Crystal record: B5N2Sb2As (Cm)

B5N2Sb2As was derived from B5N2P2As (Cm; itself made from BN by substitution) by replacing P by Sb.

The DFT code relaxed the cell in r2SCAN, with the DFT code's soft PAW datasets, plane waves to 500 eV, Gaussian smearing of 0.1 eV. A copy was also relaxed with PBEsol and the hybrid HISS.

Computing times, on virtual CPUs of a shared AMD EPYC server
Method | k-points | One run
r2SCAN | 11×8×11 | 4.5 min on 1 CPU
PBEsol | 11×8×11 | 2.6 min on 1 CPU
r2SCAN+SOC | 11×8×11 | 2 min on 6 CPUs
HSE06 | 10×8×10 | 1.8 min on 12 CPUs
HISS | 10×8×10 | 86 s on 12 CPUs
One run is the wall time to compute the 10-atom cell from scratch, at fixed geometry with those k-points, plus any analysis of its bands, orbitals and charges, which differs between methods.

A machine-learned potential finds that this structure, once disturbed, distorts and gains at least 171 meV per atom. HISS tends to make a metal's bands too wide and its moments too large, so a GGA is often nearer to measurement. HISS is a doubly range-separated hybrid on PBE, with exact exchange only at middle range. The density of states is a broadened average over interpolated bands, and can be 20% or more from the value at the Fermi level itself.

The crystal is monoclinic (Cm). Its primitive cell in fractional coordinates:
a, b, c = 3.24, 4.603, 8.364 Å; α, β, γ = 74.32°, 101.17°, 90°
B 0.976 0.092 0.952
B 0.6291 0.3945 0.2582
B 0.1949 0.7332 0.3898
B 0.8001 0.2739 0.6002
B 0.3989 0.5271 0.7977
N 0.7078 0.5267 0.4157
N 0.8907 0.3519 0.7815
Sb 0.502 0.7501 0.004
Sb 0.2979 0.9539 0.5959
As 0.1024 0.1466 0.2049

At 0 K, r2SCAN finds it unstable, with imaginary vibration at the zone centre (down to 391i cm⁻¹). In r2SCAN it is unstable against its elements.

Property | Method and value
Formation energy (eV/atom) | r2SCAN gives 0.370, PBEsol gives 0.317
Volume per atom (Å³) | r2SCAN gives 11.76, PBEsol gives 11.52, HISS gives 11.41
Density of states within 0.4 eV of E_F (states/eV per atom) | r2SCAN gives 0.06, PBEsol gives 0.09

It has no band gap in r2SCAN. It has none in HSE06 either. The machine-learned potential SevenNet-l3i5 has no result, as it relaxes the crystal to another structure.